Relaxed structures: Zn2InGa3O8

In Zn2InGa3O8, every Zn atom was replaced by Mg or Cd. Each began in the structure of Zn2InGa3O8, and the atoms and the lattice relaxed within its symmetry.

Zn2InGa3O8 (R-3m), relaxed in r2SCAN:
{"group": "R-3m", "cell": {"a": 5.946, "c": 14.959}, "sites": [["Ga", "9d", 0, 0.5, 0.5], ["In", "3a", 0, 0, 0], ["O", "6c", 0, 0, 0.2397], ["O", "18h", 0.0211, 0.5105, 0.7604], ["Zn", "6c", 0, 0, 0.3761]]}

Zn2InGa3O8 (R-3m), relaxed in PBEsol:
{"group": "R-3m", "cell": {"a": 5.954, "c": 14.956}, "sites": [["Ga", "9d", 0, 0.5, 0.5], ["In", "3a", 0, 0, 0], ["O", "6c", 0, 0, 0.2399], ["O", "18h", 0.0202, 0.5101, 0.7602], ["Zn", "6c", 0, 0, 0.3759]]}

Zn2InGa3O8 (R-3m), relaxed in r2SCAN+D4:
{"group": "R-3m", "cell": {"a": 5.93, "c": 14.922}, "sites": [["Ga", "9d", 0, 0.5, 0.5], ["In", "3a", 0, 0, 0], ["O", "6c", 0, 0, 0.2398], ["O", "18h", 0.0207, 0.5104, 0.7603], ["Zn", "6c", 0, 0, 0.3759]]}

Mg2InGa3O8 (R-3m), relaxed in r2SCAN:
{"group": "R-3m", "cell": {"a": 5.958, "c": 14.974}, "sites": [["Ga", "9d", 0, 0.5, 0.5], ["In", "3a", 0, 0, 0], ["Mg", "6c", 0, 0, 0.3772], ["O", "6c", 0, 0, 0.2402], ["O", "18h", 0.0209, 0.5104, 0.7603]]}

Cd2InGa3O8 (R-3m), relaxed in r2SCAN:
{"group": "R-3m", "cell": {"a": 6.115, "c": 15.539}, "sites": [["Cd", "6c", 0, 0, 0.373], ["Ga", "9d", 0, 0.5, 0.5], ["In", "3a", 0, 0, 0], ["O", "6c", 0, 0, 0.2331], ["O", "18h", 0.0381, 0.519, 0.7627]]}

Cd2InGa3O8 (R-3m), relaxed in PBEsol:
{"group": "R-3m", "cell": {"a": 6.12, "c": 15.524}, "sites": [["Cd", "6c", 0, 0, 0.3729], ["Ga", "9d", 0, 0.5, 0.5], ["In", "3a", 0, 0, 0], ["O", "6c", 0, 0, 0.2333], ["O", "18h", 0.0371, 0.5186, 0.7625]]}

Cd2InGa3O8 (R-3m), relaxed in r2SCAN+D4:
{"group": "R-3m", "cell": {"a": 6.097, "c": 15.507}, "sites": [["Cd", "6c", 0, 0, 0.3727], ["Ga", "9d", 0, 0.5, 0.5], ["In", "3a", 0, 0, 0], ["O", "6c", 0, 0, 0.2331], ["O", "18h", 0.0377, 0.5189, 0.7626]]}

Cd2InGa3O8 (R-3m), held on the lattice of Zn2InGa3O8, relaxed in r2SCAN:
{"group": "R-3m", "cell": {"a": 5.946, "c": 14.959}, "sites": [["Cd", "6c", 0, 0, 0.3719], ["Ga", "9d", 0, 0.5, 0.5], ["In", "3a", 0, 0, 0], ["O", "6c", 0, 0, 0.2332], ["O", "18h", 0.0346, 0.5173, 0.7627]]}

Cd2InGa3O8 (R-3m), held on the lattice of Zn2InGa3O8, relaxed in PBEsol:
{"group": "R-3m", "cell": {"a": 5.954, "c": 14.956}, "sites": [["Cd", "6c", 0, 0, 0.3719], ["Ga", "9d", 0, 0.5, 0.5], ["In", "3a", 0, 0, 0], ["O", "6c", 0, 0, 0.2334], ["O", "18h", 0.0337, 0.5169, 0.7626]]}
